Relaxed structures: Pt8PdCu2

Films of Pt8PdCu2 were cut with (001) or (100) faces. Each has the bulk's composition, and bare surfaces. Indices refer to the conventional cell of the ordered crystal (C2/m). The in-plane lattice was held at the bulk's, and all atoms relaxed.

Pt8PdCu2 (C2/m), relaxed in PBEsol:
{"group": "C2/m", "cell": {"a": 13.894, "b": 3.863, "c": 6.101, "beta": 105.16}, "sites": [["Cu", "4i", 0.2279, 0.5, 0.6344], ["Pd", "2a", 0, 0, 0], ["Pt", "4i", 0.0483, 0.5, 0.7252], ["Pt", "4i", 0.0959, 0, 0.4547], ["Pt", "4i", 0.1403, 0.5, 0.1931], ["Pt", "4i", 0.1833, 0, 0.9112]]}

Pt8PdCu2 (C2/m), relaxed in r2SCAN+rVV10:
{"group": "C2/m", "cell": {"a": 13.921, "b": 3.868, "c": 6.115, "beta": 105.12}, "sites": [["Cu", "4i", 0.2278, 0.5, 0.6344], ["Pd", "2a", 0, 0, 0], ["Pt", "4i", 0.0486, 0.5, 0.7251], ["Pt", "4i", 0.0963, 0, 0.4546], ["Pt", "4i", 0.1406, 0.5, 0.1943], ["Pt", "4i", 0.1833, 0, 0.9115]]}

The (001) surface of Pt8PdCu2 (C2/m), 11.8 Å film, relaxed in r2SCAN:
22
Lattice="3.8812 0 0 -1.9406 6.9901 0 0 0 24.2419" pbc="T T F"
Pt 1.941 4.816 6.581
Cu 1.941 2.107 7.109
Pt 0 6.415 7.546
Pt 0 3.673 7.947
Pt 0 1.03 8.518
Pd 1.941 5.356 9.225
Pt 1.941 2.643 9.674
Pt 1.941 0.044 10.31
Pt 0 4.245 10.786
Cu 0 1.602 11.306
Pt 1.941 6.006 11.869
Pt 1.941 3.157 12.373
Cu 1.941 0.571 12.935
Pt 0 4.917 13.456
Pt 0 2.129 13.932
Pt 1.941 6.52 14.568
Pd 1.941 3.807 15.017
Pt 1.941 1.143 15.724
Pt 0 5.49 16.295
Pt 0 2.748 16.696
Cu 0 0.065 17.133
Pt 1.941 4.346 17.66

The (001) surface of Pt8PdCu2 (C2/m), 11.8 Å film, relaxed in PBEsol:
22
Lattice="3.8632 0 0 -1.9316 6.9471 0 0 0 24.2419" pbc="T T F"
Pt 1.932 4.805 6.623
Cu 1.932 2.117 7.146
Pt 0 6.39 7.579
Pt 0 3.672 7.992
Pt 0 1.042 8.551
Pd 1.932 5.339 9.239
Pt 1.932 2.64 9.699
Pt 1.932 0.05 10.313
Pt 0 4.232 10.792
Cu 0 1.594 11.315
Pt 1.932 5.962 11.867
Pt 1.932 3.145 12.375
Cu 1.932 0.565 12.927
Pt 0 4.875 13.45
Pt 0 2.109 13.929
Pt 1.932 6.466 14.543
Pd 1.932 3.768 15.003
Pt 1.932 1.117 15.691
Pt 0 5.434 16.25
Pt 0 2.717 16.663
Cu 0 0.043 17.096
Pt 1.932 4.301 17.619

The (001) surface of Pt8PdCu2 (C2/m), 11.8 Å film, relaxed in r2SCAN+rVV10:
22
Lattice="3.8675 0 0 -1.9338 6.961 0 0 0 24.2419" pbc="T T F"
Pt 1.934 4.804 6.596
Cu 1.934 2.106 7.12
Pt 0 6.398 7.56
Pt 0 3.668 7.968
Pt 0 1.033 8.535
Pd 1.934 5.341 9.233
Pt 1.934 2.638 9.683
Pt 1.934 0.048 10.317
Pt 0 4.233 10.79
Cu 0 1.597 11.309
Pt 1.934 5.981 11.871
Pt 1.934 3.143 12.371
Cu 1.934 0.566 12.933
Pt 0 4.892 13.452
Pt 0 2.116 13.925
Pt 1.934 6.487 14.559
Pd 1.934 3.784 15.009
Pt 1.934 1.13 15.706
Pt 0 5.457 16.273
Pt 0 2.726 16.682
Cu 0 0.058 17.122
Pt 1.934 4.321 17.646

The (100) surface of Pt8PdCu2 (C2/m), 13.4 Å film, relaxed in r2SCAN:
22
Lattice="3.8812 0 0 0 6.139 0 0 0 25.8179" pbc="T T F"
Cu 0 4.92 6.662
Pt 1.941 0.552 7.141
Pt 0 2.368 7.595
Pt 1.941 4.154 8.137
Pt 0 6.102 8.932
Pd 1.941 1.856 9.555
Pt 0 3.702 10.168
Pt 1.941 5.525 10.82
Pt 0 1.147 11.446
Pt 1.941 3.048 12.011
Cu 0 4.903 12.601
Cu 1.941 0.583 13.217
Pt 0 2.437 13.807
Pt 1.941 4.339 14.372
Pt 0 6.1 14.998
Pt 1.941 1.783 15.65
Pd 0 3.629 16.263
Pt 1.941 5.522 16.886
Pt 0 1.331 17.681
Pt 1.941 3.118 18.223
Pt 0 4.934 18.677
Cu 1.941 0.566 19.156

The (100) surface of Pt8PdCu2 (C2/m), 13.4 Å film, relaxed in PBEsol:
22
Lattice="3.8632 0 0 0 6.1008 0 0 0 25.8179" pbc="T T F"
Cu 0 4.893 6.698
Pt 1.932 0.557 7.178
Pt 0 2.361 7.645
Pt 1.932 4.143 8.184
Pt 0 6.065 8.959
Pd 1.932 1.838 9.577
Pt 0 3.671 10.182
Pt 1.932 5.484 10.832
Pt 0 1.144 11.451
Pt 1.932 3.028 12.015
Cu 0 4.872 12.604
Cu 1.932 0.58 13.214
Pt 0 2.424 13.803
Pt 1.932 4.307 14.367
Pt 0 6.068 14.986
Pt 1.932 1.78 15.636
Pd 0 3.614 16.241
Pt 1.932 5.487 16.859
Pt 0 1.308 17.634
Pt 1.932 3.09 18.173
Pt 0 4.895 18.64
Cu 1.932 0.558 19.12

The (100) surface of Pt8PdCu2 (C2/m), 13.4 Å film, relaxed in r2SCAN+rVV10:
22
Lattice="3.8675 0 0 0 6.1151 0 0 0 25.8179" pbc="T T F"
Cu 0 4.9 6.678
Pt 1.934 0.552 7.156
Pt 0 2.363 7.615
Pt 1.934 4.144 8.164
Pt 0 6.078 8.946
Pd 1.934 1.845 9.567
Pt 0 3.683 10.18
Pt 1.934 5.5 10.83
Pt 0 1.141 11.451
Pt 1.934 3.034 12.014
Cu 0 4.884 12.603
Cu 1.934 0.58 13.215
Pt 0 2.43 13.804
Pt 1.934 4.323 14.366
Pt 0 6.079 14.988
Pt 1.934 1.781 15.638
Pd 0 3.619 16.251
Pt 1.934 5.501 16.872
Pt 0 1.32 17.654
Pt 1.934 3.101 18.203
Pt 0 4.912 18.661
Cu 1.934 0.564 19.14
